Relaxed structures: LiZn

In LiZn, every Zn atom was replaced by Al or Ga. Each began in the structure of LiZn, and the atoms and the lattice relaxed within its symmetry.

LiZn (Fd-3m), relaxed in optB86b-vdW (VASP):
{"group": "Fd-3m", "origin": 2, "cell": {"a": 6.128}, "sites": [["Li", "8a", 0.125, 0.125, 0.125], ["Zn", "8b", 0.125, 0.125, 0.625]]}

LiAl (Fd-3m), held on the lattice of LiZn, relaxed in optB86b-vdW (VASP):
{"group": "Fd-3m", "origin": 2, "cell": {"a": 6.128}, "sites": [["Al", "8b", 0.125, 0.125, 0.625], ["Li", "8a", 0.125, 0.125, 0.125]]}

LiAl (Fd-3m), held on the lattice of LiZn, relaxed in r2SCAN (our DFT code):
{"group": "Fd-3m", "origin": 2, "cell": {"a": 6.096}, "sites": [["Al", "8b", 0.125, 0.125, 0.625], ["Li", "8a", 0.125, 0.125, 0.125]]}
